Relaxed structures: Sn5SSe3Te

In Sn5SSe3Te, every Sn atom was replaced by Zn or Ge. Each began in the structure of Sn5SSe3Te, and the atoms and the lattice relaxed within its symmetry.

Ge5SSe3Te (R3m), relaxed in r2SCAN:
{"group": "R3m", "cell": {"a": 3.945, "c": 53.463}, "sites": [["Ge", "3a", 0, 0, 0.1957], ["Ge", "3a", 0, 0, 0.3937], ["Ge", "3a", 0, 0, 0.595], ["Ge", "3a", 0, 0, 0.8], ["Ge", "3a", 0, 0, 0.9946], ["S", "3a", 0, 0, 0.5074], ["Se", "3a", 0, 0, 0.3032], ["Se", "3a", 0, 0, 0.7025], ["Se", "3a", 0, 0, 0.9036], ["Te", "3a", 0, 0, 0.1042]]}

Zn5SSe3Te (R3m), held on the lattice of Sn5SSe3Te, relaxed in r2SCAN:
{"group": "R3m", "cell": {"a": 4.261, "c": 53.912}, "sites": [["S", "3a", 0, 0, 0.496], ["Se", "3a", 0, 0, 0.2785], ["Se", "3a", 0, 0, 0.6714], ["Se", "3a", 0, 0, 0.8859], ["Te", "3a", 0, 0, 0.0709], ["Zn", "3a", 0, 0, 0.0158], ["Zn", "3a", 0, 0, 0.2293], ["Zn", "3a", 0, 0, 0.393], ["Zn", "3a", 0, 0, 0.6222], ["Zn", "3a", 0, 0, 0.8369]]}

Zn5SSe3Te (R3m), held on the lattice of Sn5SSe3Te, relaxed in PBEsol:
{"group": "R3m", "cell": {"a": 4.228, "c": 51.579}, "sites": [["S", "3a", 0, 0, 0.4902], ["Se", "3a", 0, 0, 0.2781], ["Se", "3a", 0, 0, 0.6738], ["Se", "3a", 0, 0, 0.8827], ["Te", "3a", 0, 0, 0.0763], ["Zn", "3a", 0, 0, 0.0203], ["Zn", "3a", 0, 0, 0.2277], ["Zn", "3a", 0, 0, 0.3954], ["Zn", "3a", 0, 0, 0.6233], ["Zn", "3a", 0, 0, 0.8323]]}
